Computed properties of LaGaSbBi (C2221)

The starting structure is a calculated one, made by putting other elements into a structure from the Materials Project or the Crystallography Open Database and relaxing it with the learned potential PET-OMat.

Our DFT code relaxed the cell in r2SCAN, with our DFT code's soft PAW datasets, plane waves to 500 eV, Gaussian smearing of 0.02 eV. A copy was also relaxed with PBEsol (our DFT code) and the machine-learned potential PET-OMat-S.

Computing times, on virtual CPUs of a shared AMD EPYC server
Method | k-points | One run
r2SCAN (our DFT code) | 6×5×2 | 82 s on 1 CPU
r2SCAN (VASP) | 6×5×2 | not given
PBEsol (our DFT code) | 6×5×2 | 48 s on 1 CPU
r2SCAN+SOC (our DFT code) | 6×5×2 | 2.1 min on 2 CPUs
SCAN+rVV10 (VASP) | 6×5×2 | not given
HSE06 (our DFT code) | 5×4×2 | 1.7 min on 2 CPUs
HSE03 (our DFT code) | 5×4×2 | 1.7 min on 2 CPUs
PET-OMat-S | n/a | under 1 s on 1 CPU
One run is the wall time to compute the 8-atom cell from scratch, at fixed geometry with those k-points, plus any analysis of its bands, orbitals and charges, which differs between methods. Semilocal runs correct the energies, forces and stresses of HSE06 (our DFT code) and HSE03 (our DFT code) for a coarse k-mesh, and a single run's time leaves them out.

The crystal is orthorhombic (C2221). Its primitive cell in POSCAR format:
LaGaSbBi
1.0
4.4535 0 0
0 0 4.4666
-2.2267 -11.6929 0
Ga Sb La Bi
2 2 2 2
Direct
0.1503 0.5 0
0.8497 0 0
0.5863 0.75 0.1726
0.4137 0.25 0.8274
0.8668 0.75 0.7337
0.1332 0.25 0.2663
0.2497 0.75 0.4995
0.7503 0.25 0.5005

At 0 K, PBEsol finds no imaginary vibration at the zone centre.

Property | Method and value
Formation energy (eV/atom) | r2SCAN gives −0.763, PBEsol gives −0.666, PET-OMat-S gives −0.626
Volume per atom (Å³) | r2SCAN gives 29.07, PBEsol gives 27.93, PET-OMat-S gives 29.37
Bulk modulus (GPa) | PBEsol gives 61, PET-OMat-S gives 49
Shear modulus (GPa) | PBEsol gives 34, PET-OMat-S gives 32
Debye temperature from elasticity (K) | PBEsol gives 224, PET-OMat-S gives 218
Highest TO phonon at Γ (cm⁻¹) | PBEsol gives 207, PET-OMat-S gives 192

It has no band gap in r2SCAN. It has none in HSE06 or HSE03 either.